Relaxed structures: BaTiO3

In BaTiO3, a fraction x of the Ti atoms was replaced by Ta. Every composition used one cell of 15 atoms with 3 of these sites, and the atoms and the lattice relaxed.

BaTiO3 (Pm-3m), relaxed in HISS:
{"group": "Pm-3m", "cell": {"a": 3.963}, "sites": [["Ba", "1a", 0, 0, 0], ["O", "3c", 0, 0.5, 0.5], ["Ti", "1b", 0.5, 0.5, 0.5]]}

Ba3TaTi2O9 (P-3m1), relaxed in PBEsol:
{"group": "P-3m1", "cell": {"a": 5.668, "c": 6.949}, "sites": [["Ba", "1a", 0, 0, 0], ["Ba", "2d", "1/3", "2/3", 0.6702], ["O", "3e", 0, 0.5, 0], ["O", "6i", 0.1666, 0.3332, 0.3333], ["Ta", "1b", 0, 0, 0.5], ["Ti", "2d", "1/3", "2/3", 0.1587]]}

Ba3TaTi2O9 (P-3m1), relaxed in HSE06:
{"group": "P-3m1", "cell": {"a": 5.682, "c": 6.967}, "sites": [["Ba", "1a", 0, 0, 0], ["Ba", "2d", "1/3", "2/3", 0.6697], ["O", "3e", 0, 0.5, 0], ["O", "6i", 0.1662, 0.3324, 0.3336], ["Ta", "1b", 0, 0, 0.5], ["Ti", "2d", "1/3", "2/3", 0.1582]]}

Ba3Ta2TiO9 (P-3m1), relaxed in HISS:
{"group": "P-3m1", "cell": {"a": 5.722, "c": 6.995}, "sites": [["Ba", "1a", 0, 0, 0], ["Ba", "2d", "1/3", "2/3", 0.6628], ["O", "3e", 0, 0.5, 0], ["O", "6i", 0.1676, 0.3352, 0.3322], ["Ta", "2d", "1/3", "2/3", 0.1725], ["Ti", "1b", 0, 0, 0.5]]}

Ba3Ta2TiO9 (P-3m1), relaxed in HSE06:
{"group": "P-3m1", "cell": {"a": 5.733, "c": 7.025}, "sites": [["Ba", "1a", 0, 0, 0], ["Ba", "2d", "1/3", "2/3", 0.6628], ["O", "3e", 0, 0.5, 0], ["O", "6i", 0.1673, 0.3347, 0.3324], ["Ta", "2d", "1/3", "2/3", 0.1723], ["Ti", "1b", 0, 0, 0.5]]}

BaTaO3 (started in Pm-3m), relaxed in HSE06:
{"group": "R-3m", "cell": {"a": 5.771, "c": 7.07}, "sites": [["Ba", "3a", 0, 0, 0], ["O", "9e", 0, 0.5, 0], ["Ta", "3b", 0, 0, 0.5]]}
